Relaxed structures: W3Mo2Ru3

Hydrostatic pressure was applied to W3Mo2Ru3. The atoms and the lattice relaxed at each pressure.

W3Mo2Ru3 (Pm), relaxed in r2SCAN (VASP):
{"group": "Pm", "cell": {"a": 5.48, "b": 4.419, "c": 5.489, "beta": 114.43}, "sites": [["Mo", "1a", 0.6681, 0, 0.3766], ["Mo", "1b", 0.3384, 0.5, 0.6272], ["Ru", "1a", 0.1675, 0, 0.3346], ["Ru", "1b", 0.3676, 0.5, 0.1295], ["Ru", "1b", 0.8417, 0.5, 0.6569], ["W", "1a", 0.1212, 0, 0.8439], ["W", "1a", 0.6227, 0, 0.8739], ["W", "1b", 0.8727, 0.5, 0.1573]]}

W3Mo2Ru3 (Pm), relaxed in PBEsol (VASP):
{"group": "Pm", "cell": {"a": 5.457, "b": 4.393, "c": 5.46, "beta": 114.79}, "sites": [["Mo", "1a", 0.3699, 0, 0.6665], ["Mo", "1b", 0.6317, 0.5, 0.3373], ["Ru", "1a", 0.3356, 0, 0.1675], ["Ru", "1b", 0.1352, 0.5, 0.364], ["Ru", "1b", 0.6565, 0.5, 0.8411], ["W", "1a", 0.8423, 0, 0.1268], ["W", "1a", 0.8699, 0, 0.6266], ["W", "1b", 0.1589, 0.5, 0.8702]]}

W3Mo2Ru3 (Pm), at 5 GPa, relaxed in r2SCAN (VASP):
{"group": "Pm", "cell": {"a": 5.451, "b": 4.396, "c": 5.457, "beta": 114.39}, "sites": [["Mo", "1a", 0.6674, 0, 0.3757], ["Mo", "1b", 0.3386, 0.5, 0.6278], ["Ru", "1a", 0.1672, 0, 0.3354], ["Ru", "1b", 0.3672, 0.5, 0.1305], ["Ru", "1b", 0.8417, 0.5, 0.6564], ["W", "1a", 0.122, 0, 0.8433], ["W", "1a", 0.6235, 0, 0.8734], ["W", "1b", 0.8726, 0.5, 0.1575]]}

W3Mo2Ru3 (Pm), at 5 GPa, relaxed in PBEsol (VASP):
{"group": "Pm", "cell": {"a": 5.426, "b": 4.372, "c": 5.432, "beta": 114.81}, "sites": [["Mo", "1a", 0.369, 0, 0.6659], ["Mo", "1b", 0.6325, 0.5, 0.3375], ["Ru", "1a", 0.3362, 0, 0.1672], ["Ru", "1b", 0.1362, 0.5, 0.3635], ["Ru", "1b", 0.656, 0.5, 0.841], ["W", "1a", 0.842, 0, 0.1276], ["W", "1a", 0.8692, 0, 0.6274], ["W", "1b", 0.1589, 0.5, 0.87]]}

W3Mo2Ru3 (Pm), at 10 GPa, relaxed in r2SCAN (VASP):
{"group": "Pm", "cell": {"a": 5.424, "b": 4.375, "c": 5.427, "beta": 114.37}, "sites": [["Mo", "1a", 0.6668, 0, 0.375], ["Mo", "1b", 0.3386, 0.5, 0.6285], ["Ru", "1a", 0.1669, 0, 0.336], ["Ru", "1b", 0.3668, 0.5, 0.1313], ["Ru", "1b", 0.8416, 0.5, 0.656], ["W", "1a", 0.1227, 0, 0.8428], ["W", "1a", 0.6241, 0, 0.8729], ["W", "1b", 0.8724, 0.5, 0.1575]]}

W3Mo2Ru3 (Pm), at 10 GPa, relaxed in PBEsol (VASP):
{"group": "Pm", "cell": {"a": 5.399, "b": 4.352, "c": 5.405, "beta": 114.84}, "sites": [["Mo", "1a", 0.3682, 0, 0.6654], ["Mo", "1b", 0.6331, 0.5, 0.3376], ["Ru", "1a", 0.3368, 0, 0.1669], ["Ru", "1b", 0.1371, 0.5, 0.3631], ["Ru", "1b", 0.6558, 0.5, 0.8409], ["W", "1a", 0.8418, 0, 0.1284], ["W", "1a", 0.8685, 0, 0.6281], ["W", "1b", 0.1589, 0.5, 0.8696]]}

W3Mo2Ru3 (Pm), at 15 GPa, relaxed in r2SCAN (VASP):
{"group": "Pm", "cell": {"a": 5.399, "b": 4.355, "c": 5.399, "beta": 114.35}, "sites": [["Mo", "1a", 0.6663, 0, 0.3742], ["Mo", "1b", 0.3386, 0.5, 0.6291], ["Ru", "1a", 0.1667, 0, 0.3366], ["Ru", "1b", 0.3665, 0.5, 0.1321], ["Ru", "1b", 0.8415, 0.5, 0.6557], ["W", "1a", 0.1234, 0, 0.8424], ["W", "1a", 0.6248, 0, 0.8724], ["W", "1b", 0.8722, 0.5, 0.1576]]}

W3Mo2Ru3 (Pm), at 15 GPa, relaxed in PBEsol (VASP):
{"group": "Pm", "cell": {"a": 5.373, "b": 4.333, "c": 5.381, "beta": 114.89}, "sites": [["Mo", "1a", 0.3674, 0, 0.665], ["Mo", "1b", 0.6337, 0.5, 0.3378], ["Ru", "1a", 0.3372, 0, 0.1667], ["Ru", "1b", 0.1379, 0.5, 0.3626], ["Ru", "1b", 0.6555, 0.5, 0.8408], ["W", "1a", 0.8416, 0, 0.1292], ["W", "1a", 0.8677, 0, 0.6288], ["W", "1b", 0.1589, 0.5, 0.8692]]}

W3Mo2Ru3 (Pm), at 20 GPa, relaxed in r2SCAN (VASP):
{"group": "Pm", "cell": {"a": 5.374, "b": 4.336, "c": 5.375, "beta": 114.35}, "sites": [["Mo", "1a", 0.3734, 0, 0.666], ["Mo", "1b", 0.6296, 0.5, 0.3386], ["Ru", "1a", 0.3371, 0, 0.1665], ["Ru", "1b", 0.1329, 0.5, 0.3661], ["Ru", "1b", 0.6553, 0.5, 0.8414], ["W", "1a", 0.8422, 0, 0.124], ["W", "1a", 0.8718, 0, 0.6254], ["W", "1b", 0.1576, 0.5, 0.872]]}

W3Mo2Ru3 (Pm), at 20 GPa, relaxed in PBEsol (VASP):
{"group": "Pm", "cell": {"a": 5.349, "b": 4.316, "c": 5.358, "beta": 114.93}, "sites": [["Mo", "1a", 0.3666, 0, 0.6646], ["Mo", "1b", 0.6343, 0.5, 0.3379], ["Ru", "1a", 0.3376, 0, 0.1664], ["Ru", "1b", 0.1387, 0.5, 0.3621], ["Ru", "1b", 0.6553, 0.5, 0.8408], ["W", "1a", 0.8415, 0, 0.1299], ["W", "1a", 0.8671, 0, 0.6295], ["W", "1b", 0.1589, 0.5, 0.8687]]}
